Relaxed structures from a DFT study of interstitial As in HfO2 (P42/nmc)

They can include metastable forms and reference structures, such as a clean host or a free molecule. Learned potentials proposed many of the starting structures, and made any amorphous part.

A periodic cell (AsHf20O40, charge +4, net moment 1 μB), relaxed in HSE06:
61
Lattice="3.5764 7.1528 -5.2019 3.5764 7.1528 5.2019 7.1528 -3.5764 -5.2019" pbc="T T T"
O 9.747 2.634 -7.981
O 8.076 4.497 -7.699
Hf 6.251 4.513 -6.582
Hf 9.73 4.55 -6.526
O 6.125 2.662 -5.485
O 9.915 2.775 -5.428
O 6.382 6.276 -5.428
O 9.874 6.324 -5.414
O 13.525 9.948 -5.355
O 8.081 0.983 -5.086
O 8.008 4.451 -5.064
O 4.554 4.632 -5.097
O 11.637 8.214 -5.142
O 4.831 8.084 -4.522
O 7.72 8.075 -4.51
Hf 4.577 2.937 -4.047
Hf 11.512 6.532 -4.038
Hf 8.051 2.724 -3.931
Hf 11.589 9.877 -3.923
Hf 8.105 -0.677 -3.849
Hf 8.02 6.124 -3.792
Hf 8.065 9.992 -3.841
Hf 4.392 6.235 -3.736
O 2.664 2.917 -2.977
O 6.25 2.618 -2.883
O 6.313 -0.875 -2.83
O 9.813 2.765 -2.839
O 6.243 6.173 -2.849
O 9.881 6.16 -2.836
O 6.27 9.808 -2.803
O 9.831 9.895 -2.811
O 8.118 0.954 -2.478
O 8.001 4.432 -2.453
O 4.46 4.468 -2.46
O 11.56 8.061 -2.516
O 8.01 11.675 -2.473
O 4.425 7.901 -2.035
O 8.084 7.894 -2.035
O 4.449 0.814 -1.938
Hf 6.351 0.976 -1.392
Hf 2.657 4.517 -1.376
Hf 9.764 4.465 -1.375
Hf 6.216 4.493 -1.326
Hf 9.918 8.033 -1.336
Hf 6.302 11.745 -1.291
Hf 6.259 8.094 -1.184
As 2.703 0.903 -0.293
O 6.221 6.206 -0.301
O 6.301 9.988 -0.281
O 6.107 2.65 -0.21
O 2.637 2.736 -0.194
O 9.854 6.25 -0.195
O 4.381 4.446 0.099
O 8.018 4.401 0.082
O 4.837 8.117 0.716
O 7.7 8.061 0.718
Hf 4.342 6.122 1.189
Hf 8.192 6.066 1.197
O 6.272 6.038 2.168
Hf 6.27 8.064 2.358
O 4.527 7.907 3.276

A periodic cell (AsHf20O40, charge +3), relaxed in HSE06:
61
Lattice="3.5764 7.1528 -5.2019 3.5764 7.1528 5.2019 7.1528 -3.5764 -5.2019" pbc="T T T"
O 10.027 5.832 -8.212
O 9.714 2.686 -7.944
O 8.011 4.501 -7.655
Hf 9.745 4.525 -6.566
Hf 6.22 4.581 -6.574
O 6.106 2.727 -5.452
O 6.436 6.292 -5.458
O 9.982 6.299 -5.476
O 9.873 2.775 -5.352
O 13.544 9.984 -5.33
O 7.997 1.024 -5.057
O 8.031 4.466 -5.056
O 4.523 4.681 -5.07
O 11.611 8.258 -5.076
O 4.888 8.123 -4.577
O 7.841 8.117 -4.647
Hf 4.512 3.005 -4.023
Hf 11.561 6.523 -4.032
Hf 8.146 -0.654 -3.855
Hf 7.918 2.76 -3.933
Hf 11.563 9.918 -3.864
Hf 8.035 10.066 -3.851
Hf 8.015 6.152 -3.818
Hf 4.373 6.312 -3.706
O 2.677 2.833 -2.869
O 6.244 6.086 -2.935
O 9.904 6.138 -2.889
O 9.634 2.637 -2.779
O 6.162 2.652 -2.831
O 9.798 9.883 -2.797
O 6.258 9.783 -2.741
O 8.012 4.455 -2.454
O 11.585 8.042 -2.469
O 7.971 0.851 -2.41
O 4.407 4.522 -2.422
O 7.95 11.687 -2.417
O 4.622 0.355 -2.208
O 8.087 7.915 -2.134
O 4.497 7.683 -1.955
Hf 9.75 4.491 -1.376
Hf 6.268 1.007 -1.307
Hf 2.661 4.569 -1.305
Hf 6.225 4.567 -1.307
Hf 9.892 8.096 -1.349
Hf 6.303 8.142 -1.166
Hf 6.229 11.801 -1.245
As 2.753 0.955 -0.368
O 6.603 6.271 -0.412
O 9.807 6.292 -0.276
O 6.059 2.697 -0.207
O 6.253 10.042 -0.215
O 2.711 2.909 -0.053
O 8.039 4.358 0.103
O 4.516 4.606 0.157
O 4.909 8.096 0.679
O 7.707 8.155 0.678
Hf 8.216 6.093 1.188
Hf 4.202 6.227 1.347
O 6.219 5.973 2.056
Hf 6.313 7.971 2.352
O 4.427 7.661 3.075

A periodic cell (AsHf20O40, charge +2, net moment 1 μB), relaxed in HSE06:
61
Lattice="3.5764 7.1528 -5.2019 3.5764 7.1528 5.2019 7.1528 -3.5764 -5.2019" pbc="T T T"
O 9.892 2.748 -8.078
O 8.075 4.598 -7.599
Hf 9.869 4.403 -6.556
Hf 6.349 4.362 -6.442
O 6.132 6.246 -5.611
O 9.884 2.639 -5.488
O 9.689 6.209 -5.5
O 13.353 9.654 -5.49
O 6.256 2.609 -5.35
O 4.48 4.329 -5.088
O 8.037 0.877 -5.026
O 8.048 4.31 -5.05
O 11.351 8.048 -4.906
O 7.867 7.996 -4.501
Hf 4.366 6.061 -4.097
Hf 7.963 -0.896 -3.987
Hf 8.25 5.964 -3.974
Hf 8.116 2.563 -3.913
Hf 11.658 6.307 -3.871
Hf 11.716 9.764 -3.93
Hf 4.601 2.651 -3.785
Hf 8.324 9.989 -3.824
As 6.328 7.995 -3.513
O 6.32 6.136 -3.093
O 6.35 10.134 -3.131
O 6.22 -0.722 -2.909
O 9.903 2.637 -2.867
O 2.72 2.69 -2.922
O 9.809 6.443 -2.862
O 6.382 2.692 -2.788
O 10.024 9.872 -2.759
O 8.243 11.669 -2.461
O 8.11 0.894 -2.399
O 4.511 4.465 -2.445
O 8.107 4.483 -2.431
O 11.72 8.052 -2.391
O 4.508 8.31 -2.202
O 4.528 1.128 -2.085
O 8.053 8.504 -2.005
Hf 2.647 0.866 -1.483
Hf 6.405 11.57 -1.498
Hf 6.394 0.844 -1.335
Hf 2.734 4.364 -1.298
Hf 6.29 4.378 -1.337
Hf 9.937 8.048 -1.334
Hf 9.83 4.412 -1.248
Hf 6.272 8.128 -0.918
O 2.436 2.578 -0.398
O 6.238 6.172 -0.348
O 9.706 6.3 -0.292
O 6.03 9.991 -0.277
O 6.14 2.652 -0.214
O 4.438 4.438 0.16
O 8.028 4.372 0.174
O 0.429 0.818 0.348
O 4.455 8.055 0.322
O 7.844 8.055 0.496
Hf 8.06 6.145 1.25
Hf 4.485 6.226 1.219
O 6.277 6.485 2.191
O 4.38 8.17 2.871

A periodic cell (AsHf20O40, charge +1), relaxed in HSE06:
61
Lattice="3.5764 7.1528 -5.2019 3.5764 7.1528 5.2019 7.1528 -3.5764 -5.2019" pbc="T T T"
O 9.919 2.79 -8.108
O 8.093 4.658 -7.597
Hf 9.872 4.386 -6.545
Hf 6.358 4.329 -6.449
O 6.077 6.233 -5.712
O 9.894 2.61 -5.513
O 9.672 6.216 -5.518
O 13.342 9.651 -5.525
O 6.333 2.616 -5.296
O 4.495 4.313 -5.121
O 8.093 4.293 -5.077
O 8.05 0.834 -4.997
O 7.471 -2.712 -4.859
O 11.298 8.061 -4.869
O 7.804 7.93 -4.417
Hf 4.372 6.11 -4.181
Hf 8.266 5.939 -3.989
Hf 8.035 -0.956 -3.95
Hf 8.12 2.542 -3.904
Hf 11.655 6.313 -3.862
Hf 11.739 9.774 -3.947
Hf 4.609 2.683 -3.762
Hf 8.31 9.913 -3.784
As 6.272 7.78 -3.349
O 6.275 5.862 -3.231
O 6.342 10.079 -3.081
O 6.242 -0.646 -2.958
O 9.944 2.644 -2.898
O 2.715 2.661 -2.911
O 9.794 6.458 -2.859
O 6.386 2.687 -2.773
O 10.08 9.909 -2.774
O 8.274 11.67 -2.494
O 8.141 0.947 -2.368
O 4.463 4.41 -2.42
O 8.117 4.45 -2.444
O 11.746 8.059 -2.38
O 4.485 8.41 -2.157
O 4.531 1.131 -2.058
O 8.161 8.748 -1.875
Hf 2.656 0.861 -1.498
Hf 6.446 11.573 -1.528
Hf 6.268 4.379 -1.351
Hf 6.406 0.853 -1.338
Hf 2.736 4.317 -1.269
Hf 9.816 4.446 -1.278
Hf 9.959 8.068 -1.312
Hf 6.328 8.209 -0.896
O 2.443 2.536 -0.359
O 6.201 6.211 -0.449
O 9.593 6.323 -0.346
O 6.09 2.632 -0.219
O 5.991 10.064 -0.245
O 4.432 4.402 0.175
O 7.979 4.372 0.167
O 4.438 8.069 0.332
O 7.844 8.084 0.533
Hf 4.504 6.206 1.168
Hf 8.091 6.158 1.237
O 6.277 6.536 2.117
O 4.376 8.218 2.889

A periodic cell (AsHf20O40, net moment 1 μB), relaxed in HSE06:
61
Lattice="3.5764 7.1528 -5.2019 3.5764 7.1528 5.2019 7.1528 -3.5764 -5.2019" pbc="T T T"
O 9.604 2.528 -7.846
O 8.055 4.491 -7.643
Hf 9.824 4.414 -6.453
Hf 6.385 4.318 -6.448
O 6.751 6.189 -5.813
O 9.899 6.154 -5.461
O 6.347 2.515 -5.412
O 9.917 2.677 -5.353
O 13.43 9.824 -5.279
O 4.486 4.292 -5.008
O 8.108 4.337 -4.983
O 8.301 7.963 -4.993
O 7.518 -2.022 -4.908
O 8.271 0.841 -4.749
O 11.37 8.102 -4.715
As 5.375 7.667 -4.519
Hf 8.044 9.72 -4.08
Hf 8.01 6.169 -3.98
Hf 11.619 6.256 -3.877
Hf 11.52 9.936 -3.935
Hf 4.637 2.578 -3.83
Hf 8.133 2.675 -3.81
Hf 4.124 5.738 -3.686
Hf 8.159 -0.709 -3.515
O 6.168 5.777 -3.132
O 2.746 2.529 -3.025
O 9.776 6.194 -2.912
O 6.282 -0.82 -2.804
O 6.362 2.736 -2.822
O 9.889 2.675 -2.756
O 9.773 9.803 -2.81
O 6.489 10.089 -2.758
O 4.695 0.956 -2.461
O 7.858 7.929 -2.481
O 8.098 4.424 -2.374
O 4.454 8.036 -2.282
O 8.125 0.959 -2.167
O 4.374 4.286 -2.246
O 8.28 11.96 -2.243
O 11.569 7.732 -2.124
Hf 2.854 0.879 -1.655
Hf 9.661 8.013 -1.485
Hf 6.297 4.483 -1.365
Hf 9.828 4.554 -1.308
Hf 6.478 11.721 -1.336
Hf 6.329 0.846 -1.159
Hf 6.205 8.173 -1.166
Hf 2.579 4.436 -1.116
O 6.182 6.272 -0.475
O 9.338 6.382 -0.454
O 2.97 2.609 -0.409
O 5.936 9.998 -0.334
O 6.237 2.728 -0.247
O 7.98 4.475 0.2
O 7.854 8.17 0.174
O 4.505 8.034 0.295
O 4.485 4.462 0.352
Hf 8.153 6.285 1.217
Hf 4.501 6.244 1.3
O 6.36 6.566 2.04
O 4.472 8.061 2.935

A periodic cell (AsHf20O40, charge -1), relaxed in HSE06:
61
Lattice="3.5764 7.1528 -5.2019 3.5764 7.1528 5.2019 7.1528 -3.5764 -5.2019" pbc="T T T"
O 9.622 2.559 -7.875
O 8.035 4.441 -7.64
Hf 9.76 4.346 -6.46
Hf 6.362 4.342 -6.446
O 6.897 6.156 -5.826
O 9.974 6.095 -5.479
O 6.325 2.532 -5.434
O 9.982 2.602 -5.38
O 13.461 9.854 -5.288
O 8.15 4.28 -4.961
O 4.527 4.368 -4.955
O 7.454 -1.958 -4.935
O 8.381 7.912 -4.903
O 8.232 0.798 -4.784
O 11.506 8.057 -4.8
As 5.391 7.763 -4.645
Hf 8.003 9.687 -4.076
Hf 7.99 6.117 -3.959
Hf 11.585 6.217 -3.902
Hf 11.484 9.863 -3.921
Hf 4.552 2.615 -3.839
Hf 8.082 2.616 -3.8
Hf 4.192 5.85 -3.671
Hf 8.125 -0.757 -3.49
O 6.194 5.824 -3.061
O 2.687 2.643 -2.963
O 6.312 2.831 -2.888
O 9.771 6.223 -2.938
O 6.205 -0.787 -2.828
O 9.856 2.654 -2.77
O 9.73 9.82 -2.825
O 6.474 10.185 -2.785
O 7.838 7.987 -2.456
O 4.673 1.061 -2.405
O 8.097 4.406 -2.362
O 8.076 0.965 -2.187
O 4.369 4.378 -2.212
O 11.506 7.858 -2.204
O 4.403 8.106 -2.186
O 8.239 12.02 -2.16
Hf 2.805 0.862 -1.682
Hf 9.617 8.028 -1.463
Hf 6.276 4.441 -1.33
Hf 9.82 4.511 -1.305
Hf 6.425 11.718 -1.282
Hf 6.284 0.775 -1.164
Hf 2.523 4.402 -1.205
Hf 6.198 8.117 -1.168
O 3.082 2.664 -0.466
O 9.249 6.348 -0.533
O 6.319 6.257 -0.449
O 6.285 2.648 -0.279
O 6.1 9.947 -0.299
O 7.982 4.411 0.224
O 7.882 8.153 0.219
O 4.602 7.992 0.339
O 4.703 4.445 0.417
Hf 8.103 6.238 1.16
Hf 4.478 6.204 1.329
O 6.352 6.526 2.072
O 4.435 8.092 2.877

A periodic cell (AsHf20O40, charge -3), relaxed in HSE06:
61
Lattice="3.5764 7.1528 -5.2019 3.5764 7.1528 5.2019 7.1528 -3.5764 -5.2019" pbc="T T T"
O 9.652 2.673 -8.019
O 10.075 6.238 -7.889
O 8.095 4.738 -7.454
Hf 6.338 4.43 -6.503
Hf 9.823 4.386 -6.486
Hf 9.942 7.901 -6.336
O 6.582 6.236 -5.73
O 10 2.639 -5.452
O 13.214 9.805 -5.545
O 6.09 2.723 -5.448
O 9.899 6.035 -5.312
O 4.458 4.661 -5.13
O 7.993 1.116 -5.037
O 8.088 4.308 -4.965
O 11.665 7.856 -4.948
O 7.374 -2.653 -4.676
O 8.85 8.028 -4.578
Hf 8.089 -0.748 -4.056
Hf 4.385 2.837 -4.114
Hf 11.642 9.738 -4.121
Hf 8.01 6.18 -4.034
As 6.29 8.116 -3.877
Hf 4.39 6.316 -3.803
Hf 8.205 9.834 -3.764
Hf 4.627 -0.85 -3.707
Hf 8.03 2.698 -3.692
Hf 11.444 6.155 -3.727
O 6.244 5.552 -3.153
O 6.092 2.68 -2.931
O 9.957 2.679 -2.937
O 10.067 9.933 -2.796
O 9.614 6.243 -2.671
O 4.225 4.396 -2.52
O 8.276 11.7 -2.492
O 11.581 7.917 -2.436
O 8.017 1.103 -2.301
O 8.033 4.217 -2.216
O 4.574 0.734 -2.071
O 4.459 7.53 -2.025
O 8.124 8.501 -2.011
Hf 2.647 0.898 -1.481
Hf 6.077 4.343 -1.495
Hf 6.378 11.717 -1.497
Hf 2.589 4.537 -1.338
Hf 9.907 8.133 -1.293
Hf 9.712 4.599 -1.115
Hf 6.291 8.004 -1.129
O 2.152 2.74 -0.646
O 6.413 9.923 -0.544
O 6.181 6.092 -0.438
O 6.493 2.696 -0.336
O 9.762 6.486 -0.116
O 4.455 4.253 0.043
O 8.142 4.56 0.419
O 4.672 8.035 0.408
O 7.834 8.033 0.461
Hf 4.533 6.09 1.122
O 2.727 3.496 1.939
O 6.246 9.598 2.118
O 6.244 6.48 2.164
O 4.325 8.162 3.032

A periodic cell (AsHf20O40, charge +5), relaxed in HSE06:
61
Lattice="3.5764 7.1528 -5.2019 3.5764 7.1528 5.2019 7.1528 -3.5764 -5.2019" pbc="T T T"
O 9.918 2.888 -7.968
O 9.936 6 -8.026
O 7.832 4.492 -7.776
Hf 6.215 4.316 -6.511
Hf 10.011 4.507 -6.486
O 6.139 6.158 -5.747
O 9.808 6.402 -5.43
O 13.69 9.887 -5.448
O 6.257 2.692 -5.312
O 9.841 2.67 -5.313
O 8.142 4.421 -5.254
O 7.957 0.94 -5.25
O 11.613 8.325 -5.142
O 4.966 8.049 -4.391
O 7.56 8.045 -4.389
Hf 7.917 -0.694 -4.07
Hf 4.4 5.994 -4.072
Hf 8.179 6.056 -4.074
Hf 8.049 2.682 -4.048
Hf 11.561 6.535 -4.008
Hf 4.685 2.647 -3.722
Hf 11.618 9.835 -3.735
O 6.291 6.235 -3.137
As 6.262 8.046 -3.06
O 6.231 9.857 -3.137
O 9.736 6.512 -2.823
O 9.749 9.626 -2.764
O 9.672 2.649 -2.721
O 6.424 2.713 -2.72
O 8.054 0.823 -2.64
O 8.043 4.538 -2.644
O 11.834 8.023 -2.57
O 4.451 4.433 -2.512
O 8.07 11.662 -2.512
O 4.587 0.972 -2.123
O 4.958 7.893 -1.862
O 7.563 8.198 -1.859
Hf 2.685 0.894 -1.439
Hf 6.436 0.956 -1.397
Hf 9.661 4.41 -1.401
Hf 6.271 4.435 -1.329
Hf 2.728 4.623 -1.309
Hf 9.665 8.007 -1.285
Hf 6.251 11.66 -1.327
O 2.818 2.783 -0.544
O 6.785 6.136 -0.494
O 5.744 9.955 -0.49
O 5.994 2.631 -0.24
O 9.868 6.113 -0.226
Hf 6.26 8.045 -0.114
O 8.068 4.188 0.057
O 4.61 4.715 0.109
O 7.915 11.381 0.11
O 8.314 8.003 0.467
O 4.207 8.089 0.466
Hf 4.543 2.951 1.127
Hf 8.112 5.978 1.194
Hf 4.26 6.294 1.48
O 6.258 6.729 1.839
O 6.263 9.368 1.844
O 4.36 7.968 3.078

A periodic cell (AsHf20O40, charge +1), relaxed in HSE06:
61
Lattice="3.5764 7.1528 -5.2019 3.5764 7.1528 5.2019 7.1528 -3.5764 -5.2019" pbc="T T T"
O 9.891 2.564 -7.98
Hf 11.642 6.365 -7.83
O 8.253 4.447 -7.574
Hf 6.473 4.388 -6.59
Hf 9.888 4.102 -6.38
O 10.262 6.129 -6.022
O 13.221 9.939 -5.402
O 9.867 2.386 -5.341
O 6.196 2.772 -5.33
O 6.351 5.965 -5.258
As 8.078 -1.025 -5.174
O 8.304 4.381 -4.95
O 8.126 7.771 -5.001
O 7.865 0.889 -4.915
O 4.147 4.411 -4.836
O 11.425 8.012 -4.813
Hf 11.64 6.117 -4.158
Hf 8.072 9.66 -3.997
Hf 4.491 6.151 -3.855
Hf 11.633 9.751 -3.882
Hf 8.107 2.608 -3.805
Hf 4.536 2.702 -3.754
Hf 7.972 6.083 -3.765
O 6.157 -0.332 -3.123
O 9.896 6.07 -3.117
O 6.431 10.326 -3.051
O 6.306 2.69 -2.758
O 9.916 2.746 -2.817
O 9.732 9.919 -2.768
O 6.24 6.198 -2.7
O 4.491 7.92 -2.42
O 8.003 8.035 -2.429
O 4.317 1.231 -2.261
O 4.524 4.403 -2.275
O 8.06 4.425 -2.336
O 11.513 8.307 -2.227
O 8.081 1.18 -2.11
O 8.212 11.991 -2.108
Hf 2.651 4.368 -1.481
Hf 10.001 4.502 -1.503
Hf 2.713 0.519 -1.277
Hf 6.11 0.94 -1.296
Hf 6.302 4.359 -1.164
Hf 6.322 7.829 -1.222
Hf 9.771 8.189 -1.246
Hf 6.421 11.798 -1.239
O 5.793 9.799 -0.762
O 9.229 6.261 -0.587
O 2.786 2.526 -0.39
O 6.16 2.59 -0.173
O 6.269 6.184 -0.132
O 0.982 0.497 -0.033
O 4.459 7.819 0.162
O 7.806 8.198 0.25
O 4.631 4.368 0.37
O 7.784 4.372 0.365
Hf 8.085 6.199 1.145
Hf 4.58 6.119 1.367
O 6.154 10.161 2.064
O 6.475 6.215 2.451
O 4.677 8.003 2.669

A periodic cell (AsHf20O40, charge -1), relaxed in HSE06:
61
Lattice="3.5764 7.1528 -5.2019 3.5764 7.1528 5.2019 7.1528 -3.5764 -5.2019" pbc="T T T"
Hf 11.678 6.283 -7.968
O 9.689 2.461 -7.877
O 8.333 4.537 -7.649
Hf 6.497 4.503 -6.619
Hf 9.903 4.045 -6.276
O 10.325 6.175 -6.074
O 13.703 10.095 -5.358
O 7.899 1.366 -5.316
O 5.986 2.938 -5.274
As 7.85 -1.404 -5.2
O 6.193 5.943 -5.216
O 8.232 7.653 -5.075
O 8.228 4.354 -5.032
O 11.917 8.169 -4.932
O 5.527 8.077 -4.474
Hf 11.561 6.316 -4.184
Hf 8 9.631 -4.063
Hf 11.572 9.817 -3.867
Hf 7.935 2.643 -3.767
Hf 7.848 6.109 -3.783
Hf 4.406 6.154 -3.796
Hf 4.429 2.719 -3.734
O 9.801 5.805 -3.312
O 6.21 -0.246 -3.238
O 9.759 2.702 -2.819
O 6.179 2.665 -2.703
O 9.839 9.938 -2.695
O 6.19 6.18 -2.604
O 11.254 7.86 -2.53
O 7.935 8.086 -2.514
O 4.31 1.032 -2.402
O 7.877 4.4 -2.415
O 4.375 7.842 -2.297
O 8.018 1.111 -2.218
O 4.415 4.449 -2.24
O 8.187 11.977 -2.009
Hf 9.785 4.496 -1.518
Hf 6.039 0.894 -1.414
Hf 2.351 4.222 -1.388
Hf 2.677 0.735 -1.233
Hf 6.29 7.804 -1.19
Hf 9.688 8.344 -1.222
Hf 6.357 11.822 -1.232
Hf 6.155 4.352 -1.117
O 5.809 9.775 -0.863
O 9.207 6.432 -0.76
O 3.407 2.654 -0.583
O 3.058 5.871 -0.154
O 6.302 2.476 -0.138
O 6.313 6.178 -0.085
O 8.022 4.358 0.188
O 7.805 8.229 0.203
O 4.508 7.91 0.306
O 7.503 11.542 0.495
O 5.01 4.338 0.636
Hf 8.107 6.203 1.149
Hf 4.532 6.134 1.459
O 2.837 3.324 2.044
O 6.058 9.864 2.18
O 6.49 6.202 2.465
O 4.536 7.676 2.936

A periodic cell (AsHf20O40, charge -2, net moment 1 μB), relaxed in HSE06:
61
Lattice="3.5764 7.1528 -5.2019 3.5764 7.1528 5.2019 7.1528 -3.5764 -5.2019" pbc="T T T"
O 10.381 4.455 -9.423
O 9.507 2.436 -7.915
O 7.97 4.427 -7.73
O 9.763 6.286 -7.725
Hf 6.331 4.386 -6.454
Hf 9.671 4.391 -6.546
Hf 9.904 7.888 -6.258
O 6.986 6.22 -5.936
O 6.161 2.574 -5.516
O 10.08 2.698 -5.483
O 13.214 9.743 -5.466
O 6.306 -0.66 -5.265
O 9.893 6.014 -5.273
O 4.621 4.653 -5.066
O 8.074 4.259 -5.001
O 8.4 0.881 -4.752
O 8.463 8.01 -4.824
O 11.431 7.971 -4.705
As 5.457 7.998 -4.647
Hf 11.53 9.962 -4.082
Hf 4.502 2.716 -3.979
Hf 7.936 6.216 -4.026
Hf 7.994 9.797 -3.982
Hf 7.88 -0.758 -3.676
Hf 8.15 2.661 -3.728
Hf 4.188 6.105 -3.673
Hf 11.413 6.228 -3.675
O 6.242 5.762 -3.104
O 2.661 2.612 -3.029
O 6.286 2.919 -3.026
O 10.008 2.542 -2.905
O 9.849 9.639 -2.903
O 6.27 10.1 -2.881
O 9.582 6.23 -2.694
O 4.715 1.054 -2.485
O 4.335 4.424 -2.393
O 7.803 8.025 -2.43
O 8.284 11.665 -2.444
O 8.196 4.221 -2.264
O 8.037 0.953 -2.197
O 4.396 7.934 -2.082
O 11.511 7.621 -2.023
Hf 2.804 0.937 -1.739
Hf 6.492 11.696 -1.453
Hf 6.249 4.447 -1.441
Hf 9.584 8.032 -1.439
Hf 2.597 4.418 -1.231
Hf 6.171 8.188 -1.164
Hf 9.822 4.568 -1.064
O 3.308 2.651 -0.574
O 6.07 6.287 -0.556
O 6.436 2.676 -0.381
O 6.516 10.016 -0.344
O 4.695 4.427 0.239
O 7.9 4.66 0.151
O 7.926 8.011 0.187
O 4.778 8.156 0.459
Hf 4.567 6.222 1.119
Hf 8.189 6.31 1.345
O 6.336 6.509 2.069
O 4.357 8.144 2.986

A periodic cell (AsHf20O40, charge -3), relaxed in HSE06:
61
Lattice="3.5764 7.1528 -5.2019 3.5764 7.1528 5.2019 7.1528 -3.5764 -5.2019" pbc="T T T"
O 9.971 4.086 -8.78
O 9.405 1.813 -8.195
O 7.919 4.49 -7.702
O 11.589 5.315 -7.093
Hf 9.756 4.594 -6.631
Hf 6.382 4.236 -6.379
O 10.282 2.778 -5.976
O 6.947 6.166 -6.029
O 13.339 9.766 -5.515
O 6.227 2.485 -5.29
O 9.764 6.152 -5.28
O 4.661 4.625 -5.204
O 6.402 -0.766 -5.137
O 8.185 4.218 -5.037
O 8.45 8.137 -4.937
O 8.493 0.985 -4.758
O 11.338 8.004 -4.688
As 5.458 7.864 -4.323
Hf 7.882 6.364 -4.144
Hf 8.14 9.886 -4.025
Hf 11.65 10.047 -4.009
Hf 4.435 2.59 -3.87
Hf 4.08 5.877 -3.764
Hf 8.065 2.684 -3.703
Hf 11.321 6.256 -3.66
Hf 7.97 -0.659 -3.621
O 6.354 5.405 -3.292
O 10.056 2.475 -3.145
O 6.428 10.189 -2.957
O 6.273 2.607 -2.756
O 9.978 9.623 -2.712
O 6.164 -0.596 -2.594
O 9.456 6.161 -2.648
O 4.506 1.05 -2.456
O 4.384 4.252 -2.461
O 7.886 8.074 -2.472
O 8.447 11.647 -2.543
O 8.183 0.984 -2.155
O 8.254 4.003 -2.136
O 11.432 7.419 -1.893
Hf 2.682 0.88 -1.556
Hf 6.647 11.724 -1.565
Hf 6.289 4.466 -1.466
Hf 9.596 7.978 -1.363
Hf 2.598 4.354 -1.271
Hf 6.207 8.316 -1.295
Hf 6.384 0.926 -1.091
Hf 9.805 4.585 -0.979
O 5.915 6.38 -0.859
O 3.166 2.614 -0.503
O 6.629 10.048 -0.351
O 6.441 2.81 -0.185
O 4.617 4.459 0.087
O 7.876 4.806 0.123
O 7.93 7.931 0.131
O 4.686 8.221 0.431
Hf 4.558 6.287 0.929
Hf 8.134 6.354 1.428
O 6.243 6.627 1.955
O 6.147 9.703 2.188
O 4.292 8.13 3.088

A periodic cell (AsHf20O40, charge +5), relaxed in DD-RSH-CAM:
61
Lattice="3.5764 7.1528 -5.2019 3.5764 7.1528 5.2019 7.1528 -3.5764 -5.2019" pbc="T T T"
O 10.181 2.968 -8.108
O 10.229 5.616 -8.117
O 8.054 4.441 -7.552
Hf 9.593 4.587 -6.108
O 6.404 2.7 -5.538
O 6.216 6.094 -5.515
O 13.54 9.694 -5.464
O 9.83 2.683 -5.405
O 9.682 6.465 -5.412
O 8.109 1.046 -5.266
O 11.612 8.104 -5.183
O 7.934 8.152 -5.112
O 8.095 4.548 -4.784
O 4.529 8.006 -4.586
O 11.095 4.573 -4.356
Hf 4.538 5.761 -4.415
Hf 8.12 -0.6 -4.223
Hf 7.963 2.68 -4.015
Hf 7.962 9.889 -4.001
Hf 11.633 9.862 -3.995
Hf 4.506 2.533 -3.923
Hf 8.175 6.417 -3.895
Hf 11.733 6.387 -3.947
O 9.82 9.848 -2.955
O 2.743 2.382 -2.878
O 5.748 6.724 -2.877
As 4.184 7.807 -2.932
O 6.167 9.723 -2.885
O 6.264 2.748 -2.823
O 9.604 2.748 -2.767
O 9.967 6.377 -2.815
O 4.441 4.431 -2.668
O 7.916 0.809 -2.633
O 11.864 8.202 -2.602
O 4.695 0.643 -2.53
O 8.131 8.061 -2.512
O 7.872 4.958 -2.319
Hf 9.749 11.513 -1.554
Hf 2.82 0.777 -1.435
Hf 6.137 4.527 -1.359
Hf 9.715 4.508 -1.383
Hf 9.975 8.071 -1.445
Hf 6.126 11.508 -1.432
Hf 6.307 1.064 -1.293
Hf 2.785 4.542 -1.309
O 4.502 8.11 -1.337
Hf 6.568 8.044 -1.242
O 2.607 2.736 -0.327
O 6.326 2.801 -0.252
O 10.005 6.313 -0.278
O 6.393 6.265 -0.232
O 6.136 9.753 -0.216
O 8.021 11.227 -0.132
O 4.458 4.516 0.054
O 8.176 8.02 0.101
O 8.274 4.441 0.201
Hf 8.014 6.185 1.218
Hf 4.307 6.31 1.428
O 6.258 6.229 2.286
O 4.329 4.466 2.63
O 4.468 7.734 3.276

A periodic cell (AsHf20O40, charge +4, net moment 1 μB), relaxed in DD-RSH-CAM:
61
Lattice="3.5764 7.1528 -5.2019 3.5764 7.1528 5.2019 7.1528 -3.5764 -5.2019" pbc="T T T"
O 9.75 2.633 -7.986
O 8.075 4.5 -7.697
Hf 6.247 4.513 -6.587
Hf 9.734 4.547 -6.524
O 6.124 2.664 -5.482
O 9.917 2.774 -5.427
O 6.38 6.283 -5.433
O 9.885 6.322 -5.415
O 13.523 9.947 -5.363
O 8.086 0.981 -5.086
O 8.005 4.453 -5.065
O 4.558 4.627 -5.095
O 11.638 8.209 -5.136
O 4.843 8.084 -4.509
O 7.707 8.073 -4.499
Hf 4.57 2.93 -4.049
Hf 11.515 6.526 -4.037
Hf 8.052 2.724 -3.931
Hf 11.591 9.876 -3.926
Hf 8.103 -0.675 -3.845
Hf 8.021 6.119 -3.792
Hf 8.067 9.991 -3.838
Hf 4.393 6.229 -3.739
O 2.664 2.914 -2.979
O 6.248 2.62 -2.888
O 6.243 6.167 -2.855
O 6.311 -0.88 -2.836
O 9.817 2.766 -2.845
O 9.876 6.167 -2.84
O 6.27 9.821 -2.811
O 9.832 9.896 -2.817
O 8.114 0.953 -2.479
O 8.003 4.436 -2.455
O 4.46 4.468 -2.462
O 11.562 8.057 -2.515
O 8.012 11.678 -2.475
O 4.427 7.903 -2.033
O 8.082 7.9 -2.03
O 4.452 0.816 -1.934
Hf 6.349 0.973 -1.391
Hf 2.661 4.518 -1.381
Hf 9.766 4.466 -1.375
Hf 6.219 4.491 -1.332
Hf 9.917 8.033 -1.333
Hf 6.299 11.741 -1.297
Hf 6.258 8.092 -1.184
As 2.702 0.904 -0.272
O 6.214 6.205 -0.311
O 6.305 9.985 -0.29
O 2.635 2.729 -0.2
O 6.108 2.651 -0.216
O 9.846 6.251 -0.195
O 4.374 4.444 0.102
O 8.017 4.404 0.086
O 4.85 8.117 0.724
O 7.687 8.06 0.724
Hf 4.35 6.126 1.186
Hf 8.186 6.07 1.198
O 6.271 6.047 2.171
Hf 6.271 8.064 2.376
O 4.526 7.917 3.281
